Crystal record: Zr4PtSi (P4/mcc)

The starting structure is a calculated one from the Alexandria database (agm005877601).

Structure relaxed by r2SCAN in our DFT code. Also run on that structure: the hybrid HSE06 (our DFT code). Relaxed separately: PBEsol (our DFT code) and the machine-learned potential PET-MAD-S 1.6.

Computing times, on virtual CPUs of a shared Intel Xeon server
Method | k-points | One run
r2SCAN (our DFT code) | 5×5×6 | 93 s on 1 CPU
r2SCAN (VASP) | 5×5×6 | not given
PBEsol (our DFT code) | 5×5×6 | 58 s on 1 CPU
mBEEF (VASP) | 5×5×6 | not given
r2SCAN+SOC (our DFT code) | 5×5×6 | 98 s on 2 CPUs
HSE06 (our DFT code) | 5×5×6 | 64 s on 8 CPUs
HSE12 (our DFT code) | 5×5×6 | 89 s on 8 CPUs
PET-MAD-S 1.6 | n/a | under 1 s on 1 CPU
One run is the wall time to compute the 12-atom cell from scratch, at fixed geometry with those k-points, plus any analysis of its bands, orbitals and charges, which differs between methods.

HSE06 tends to make a metal's bands too wide and its moments too large, so a GGA is often nearer to measurement. The density of states is a broadened average over interpolated bands, and can be 20% or more from the value at the Fermi level itself.

The crystal is tetragonal (P4/mcc). Its primitive cell in POSCAR format:
Zr4PtSi
1.0
6.6461 0 0
0 6.6461 0
0 0 5.4123
Si Zr Pt
2 8 2
Direct
0.5 0.5 0.25
0.5 0.5 0.75
0.1608 0.3432 0
0.8392 0.6568 0
0.6568 0.1608 0
0.3432 0.8392 0
0.1608 0.6568 0.5
0.8392 0.3432 0.5
0.6568 0.8392 0.5
0.3432 0.1608 0.5
0 0 0.25
0 0 0.75

Property | r2SCAN | HSE06 | PBEsol | PET-MAD-S 1.6
Formation energy (eV/atom) | −0.805 | n/a | −0.784 | −0.807
Volume per atom (Å³) | 19.92 | n/a | 19.36 | 20.06
Bulk modulus (GPa) | n/a | n/a | 141 | 116
Density of states within 0.4 eV of E_F (states/eV per atom) | 0.92 | 0.74 | 0.99 | n/a
Shear modulus (GPa) | n/a | n/a | 50 | 54
Debye temperature from elasticity (K) | n/a | n/a | 304 | 317
Highest phonon at Γ (cm⁻¹) | n/a | n/a | 327 | 304

It has no band gap in r2SCAN, and the states at the Fermi level are mainly Zr d. It has none in HSE06 or HSE12 either.

At 0 K, PBEsol finds no imaginary vibration at the zone centre.